Orthorhombic PtNi2Cu3 from first principles

The starting structure is that of Ni (P6_3/mmc), with 1/2 of the Ni replaced by Cu and 1/6 of the Ni replaced by Pt in one ordered arrangement.

VASP relaxed the cell in r2SCAN, with PBE PAW potentials (Ni, Cu, Pt), a 500 eV cutoff, Gaussian smearing of 0.1 eV. A copy was also relaxed with the machine-learned potential PET-OMat-S.

Computing times, on virtual CPUs of a shared Intel Xeon server
Method | k-points | One run
r2SCAN (VASP) | 14×9×14 | not given
r2SCAN (GPAW) | 14×9×14 | 13 min on 8 CPUs
TM (VASP) | 14×9×14 | not given
PET-OMat-S | n/a | under 1 s on 1 CPU
One run is the wall time to compute the 6-atom cell from scratch, at fixed geometry with those k-points, plus any analysis of its bands, orbitals and charges, which differs between methods.

The properties listed below are for a state with no moment on Ni. The density of states is a broadened average over interpolated bands, and can be 20% or more from the value at the Fermi level itself. The k-mesh alone can make changes of about 3% in the density of states, so its trend here is hardly resolved.

The crystal is orthorhombic, Amm2 (No. 38), with a = 4.198 Å, b = 2.605 Å, c = 13.060 Å. Its sites are Ni 2a (0, 0, 0.8954), 2a (0, 0, 0.5524); Cu 2b (1/2, 0, 0.4434), 2b (1/2, 0, 0.7814), 2b (1/2, 0, 0.1045); Pt 2a (0, 0, 0.2230).

Formation energy (eV/atom): r2SCAN gives −0.023, PET-OMat-S gives −0.035
Volume per atom (Å³): r2SCAN gives 11.90, PET-OMat-S gives 12.18
Bulk modulus (GPa): PET-OMat-S gives 178
Density of states at E_F (states/eV per atom): r2SCAN gives 0.66

It has no band gap in r2SCAN, and the states at the Fermi level are mainly Ni d.

At 0 K, PET-OMat-S finds no imaginary vibration in a supercell of 48 atoms.